Relaxed structures: BeAg2SiS4

In BeAg2SiS4, a fraction x of the Ag atoms was replaced by Au. Every composition used one cell of 8 atoms with 2 of these sites, and the atoms and the lattice relaxed.

BeAgAuSiS4 (I-4), relaxed in PBEsol:
{"group": "I-4", "cell": {"a": 5.479, "c": 9.824}, "sites": [["Ag", "2d", 0, 0.5, 0.75], ["Au", "2a", 0, 0, 0], ["Be", "2b", 0, 0, 0.5], ["S", "8g", 0.1944, 0.2486, 0.3781], ["Si", "2c", 0, 0.5, 0.25]]}

BeAgAuSiS4 (I-4), relaxed in r2SCAN+SOC:
{"group": "I-4", "cell": {"a": 5.56, "c": 9.771}, "sites": [["Ag", "2d", 0, 0.5, 0.75], ["Au", "2a", 0, 0, 0], ["Be", "2b", 0, 0, 0.5], ["S", "8g", 0.1898, 0.2515, 0.378], ["Si", "2c", 0, 0.5, 0.25]]}

BeAu2SiS4 (I-4), unstable to distortion according to a learned potential, relaxed in PBEsol:
{"group": "I-4", "cell": {"a": 5.436, "c": 9.928}, "sites": [["Au", "2a", 0, 0, 0], ["Au", "2d", 0, 0.5, 0.75], ["Be", "2b", 0, 0, 0.5], ["S", "8g", 0.1968, 0.2468, 0.3773], ["Si", "2c", 0, 0.5, 0.25]]}

BeAu2SiS4 (I-4), unstable to distortion according to a learned potential, relaxed in r2SCAN+SOC:
{"group": "I-4", "cell": {"a": 5.49, "c": 9.924}, "sites": [["Au", "2a", 0, 0, 0], ["Au", "2d", 0, 0.5, 0.75], ["Be", "2b", 0, 0, 0.5], ["S", "8g", 0.1935, 0.2486, 0.3766], ["Si", "2c", 0, 0.5, 0.25]]}
